Relaxed structures: Sn2GeSi

Biaxial strain was applied to Sn2GeSi in the (0001) plane. Positive strain is tensile. The atoms and the rest of the lattice relaxed, so that the only stress is the imposed one.

Sn2GeSi (P3m1), -0.75% biaxial strain in the (0001) plane, relaxed in PBE (VASP):
{"group": "P3m1", "cell": {"a": 4.295, "c": 7.144}, "sites": [["Ge", "1c", "2/3", "1/3", 0.9359], ["Si", "1a", 0, 0, 0.437], ["Sn", "1a", 0, 0, 0.0677], ["Sn", "1c", "2/3", "1/3", 0.5594]]}

Sn2GeSi (P3m1), +0.75% biaxial strain in the (0001) plane, relaxed in PBE (VASP):
{"group": "P3m1", "cell": {"a": 4.36, "c": 7.104}, "sites": [["Ge", "1c", "2/3", "1/3", 0.9374], ["Si", "1a", 0, 0, 0.4384], ["Sn", "1a", 0, 0, 0.0662], ["Sn", "1c", "2/3", "1/3", 0.5579]]}

Sn2GeSi (P3m1), +1.5% biaxial strain in the (0001) plane, relaxed in PBE (VASP):
{"group": "P3m1", "cell": {"a": 4.392, "c": 7.081}, "sites": [["Ge", "1c", "2/3", "1/3", 0.9384], ["Si", "1a", 0, 0, 0.4393], ["Sn", "1a", 0, 0, 0.0653], ["Sn", "1c", "2/3", "1/3", 0.557]]}

Sn2GeSi (P3m1), +1.5% biaxial strain in the (0001) plane, other dimensions held, relaxed in PBE (VASP):
{"group": "P3m1", "cell": {"a": 4.392, "c": 7.124}, "sites": [["Ge", "1c", "2/3", "1/3", 0.938], ["Si", "1a", 0, 0, 0.4388], ["Sn", "1a", 0, 0, 0.0657], ["Sn", "1c", "2/3", "1/3", 0.5574]]}
